Na2MoF6 (P-31m)

The starting structure is a calculated one, made by putting other elements into a structure from the Materials Project or the Crystallography Open Database and relaxing it with the learned potential PET-OMat. The last r2SCAN run on this cell left a force of 0.09 eV/Å, so it isn't at rest in the electronic state that this run found. Relaxed with r2SCAN (GPAW) in place of r2SCAN (VASP), this cell has proportions that differ by 4%, so its geometry is uncertain.

r2SCAN: meta-GGA DFT (VASP), gave the structure
PBEsol: plane-wave DFT (VASP), relaxed for itself
PET-OMat-S: machine-learned potential, relaxed for itself

Computing times, on virtual CPUs of a shared Intel Xeon server
Method | k-points | One run
r2SCAN (VASP) | 7×7×7 | not given
r2SCAN (GPAW) | 7×7×7 | 2 min on 8 CPUs
PBEsol (VASP) | 7×7×7 | not given
MS1 (VASP) | 7×7×7 | not given
HSE06 (VASP) | 4×4×4 | not given
PET-OMat-S | n/a | under 1 s on 1 CPU
PBEsol+DMFT (w2dynamics) | 8×8×8 | not given
One run is the wall time to compute the 9-atom cell from scratch, at fixed geometry with those k-points, plus any analysis of its bands, orbitals and charges, which differs between methods. DMFT's k-points and times are for primitive cells, which can have fewer atoms, and one run covers its bands and all the iterations of its loop.

r2SCAN often misses the gap of magnetic compounds like this one. The density of states is a broadened average over interpolated bands, and can be 20% or more from the value at the Fermi level itself. The spins were started parallel, and another order may lie lower.

The crystal is trigonal (P-31m). Its primitive cell in POSCAR format:
Na2MoF6
1.0
0 -2.7209 4.7127
0 5.4418 0
-4.6389 0 0
F Na Mo
6 2 1
Direct
0.3007 0 0.2632
0.6993 0 0.7368
0 0.3007 0.2632
0 0.6993 0.7368
0.6993 0.6993 0.2632
0.3007 0.3007 0.7368
0.3333 0.6667 0
0.6667 0.3333 0
0 0 0.5

Property | Method and value
Formation energy (eV/atom) | r2SCAN gives −2.895, PBEsol gives −2.623
Spin moment per atom (μB) | r2SCAN gives 0.22, PBEsol gives 0.22
Volume per atom (Å³) | r2SCAN gives 13.22, PBEsol gives 13.57, PET-OMat-S gives 14.22
Bulk modulus (GPa) | PET-OMat-S gives 43
Density of states at E_F (states/eV per atom) | r2SCAN gives 0.89, PBEsol gives 0.88

It has no band gap in r2SCAN, and the states at the Fermi level are mainly Mo d and F p. In GPAW, r2SCAN gives a volume per atom of 13.50 Å³. Dynamical mean-field theory (PBEsol+DMFT in w2dynamics; U = 3.7 eV and J = 0.53 eV on Mo d; a static U of 12 eV on F p) describes the paramagnet at 600 K. Such results depend on U and J, and a gap is typically 0.6 eV off. The paramagnet is an insulator, whose states are 83% Mo d just below the gap and 87% just above. It has a gap of about 0.7 eV and unscreened d moments of up to 1.9 μB.

At 0 K, PET-OMat-S finds it unstable, with imaginary vibration in a supercell of 72 atoms (down to 50i cm⁻¹).